Relaxed structures: ScAlO3

In ScAlO3, one Al atom in 8 was replaced by Zn, Ga or Ge. All runs used one cell of 40 atoms, in which the atoms and the lattice relaxed.

Zn substituting for Al in ScAlO3 (R32), 1 in 8, spin-polarized, relaxed in r2SCAN (VASP):
{"group": "R3", "cell": {"a": 10.183, "c": 13.676}, "sites": [["Al", "3a", 0, 0, 0.8962], ["Al", "9b", 0.1663, 0.8328, 0.4362], ["Al", "9b", 0.1683, 0.3371, 0.2325], ["O", "9b", 0.0014, 0.8338, 0.8316], ["O", "9b", 0.0019, 0.8376, 0.5013], ["O", "9b", 0.0023, 0.335, 0.8327], ["O", "9b", 0.0265, 0.1926, 0.333], ["O", "9b", 0.0277, 0.6936, 0.3352], ["O", "9b", 0.1459, 0.0057, 0.9917], ["O", "9b", 0.1523, 0.6674, 0.8354], ["O", "9b", 0.1659, 0.4726, 0.3334], ["Sc", "3a", 0, 0, 0.3956], ["Sc", "3a", 0, 0, 0.6076], ["Sc", "9b", 0.1649, 0.8308, 0.9394], ["Sc", "9b", 0.1672, 0.3347, 0.728], ["Zn", "3a", 0, 0, 0.1098]]}

Ga substituting for Al in ScAlO3 (R32), 1 in 8, relaxed in r2SCAN (VASP):
{"group": "R3", "cell": {"a": 10.172, "c": 13.63}, "sites": [["Al", "3a", 0, 0, 0.8968], ["Al", "9b", 0.0002, 0.5003, 0.1029], ["Al", "9b", 0.1672, 0.3353, 0.2317], ["Ga", "3a", 0, 0, 0.1063], ["O", "9b", 0.0009, 0.8362, 0.5006], ["O", "9b", 0.0016, 0.8336, 0.8326], ["O", "9b", 0.002, 0.3342, 0.8328], ["O", "9b", 0.0266, 0.193, 0.333], ["O", "9b", 0.0271, 0.6937, 0.3341], ["O", "9b", 0.1435, 0.0034, 0.9964], ["O", "9b", 0.16, 0.6678, 0.8344], ["O", "9b", 0.1669, 0.473, 0.3332], ["Sc", "3a", 0, 0, 0.3944], ["Sc", "3a", 0, 0, 0.6062], ["Sc", "9b", 0.0005, 0.5008, 0.6064], ["Sc", "9b", 0.0013, 0.5005, 0.394]]}

Ge substituting for Al in ScAlO3 (R32), 1 in 8, spin-polarized, relaxed in r2SCAN (VASP):
{"group": "R3", "cell": {"a": 10.222, "c": 13.612}, "sites": [["Al", "3a", 0, 0, 0.8951], ["Al", "9b", 0.0006, 0.5005, 0.1032], ["Al", "9b", 0.1687, 0.3377, 0.232], ["Ge", "3a", 0, 0, 0.1058], ["O", "9b", 0.0004, 0.8347, 0.8329], ["O", "9b", 0.0018, 0.3344, 0.8326], ["O", "9b", 0.0024, 0.8384, 0.5007], ["O", "9b", 0.0267, 0.1925, 0.3315], ["O", "9b", 0.0277, 0.6941, 0.3352], ["O", "9b", 0.1442, 0.0051, 0.997], ["O", "9b", 0.1486, 0.6688, 0.8339], ["O", "9b", 0.1678, 0.473, 0.333], ["Sc", "3a", 0, 0, 0.3935], ["Sc", "3a", 0, 0, 0.6058], ["Sc", "9b", 0.0009, 0.5019, 0.6071], ["Sc", "9b", 0.0041, 0.5023, 0.3943]]}

Ge substituting for Al in ScAlO3 (R32), 1 in 8, spin-polarized, relaxed in PBEsol (Quantum ESPRESSO):
{"group": "R3", "cell": {"a": 10.19, "c": 13.612}, "sites": [["Al", "3a", 0, 0, 0.8952], ["Al", "9b", 0.0006, 0.5006, 0.1036], ["Al", "9b", 0.1683, 0.3374, 0.232], ["Ge", "3a", 0, 0, 0.1073], ["O", "9b", 0.0001, 0.6404, 0.0018], ["O", "9b", 0.002, 0.8392, 0.5007], ["O", "9b", 0.0023, 0.8346, 0.8327], ["O", "9b", 0.0034, 0.3348, 0.8325], ["O", "9b", 0.0257, 0.1916, 0.3318], ["O", "9b", 0.1464, 0.0061, 0.9959], ["O", "9b", 0.1514, 0.6702, 0.8342], ["O", "9b", 0.168, 0.474, 0.3332], ["Sc", "3a", 0, 0, 0.3937], ["Sc", "3a", 0, 0, 0.6059], ["Sc", "9b", 0.0013, 0.5017, 0.607], ["Sc", "9b", 0.004, 0.502, 0.3941]]}
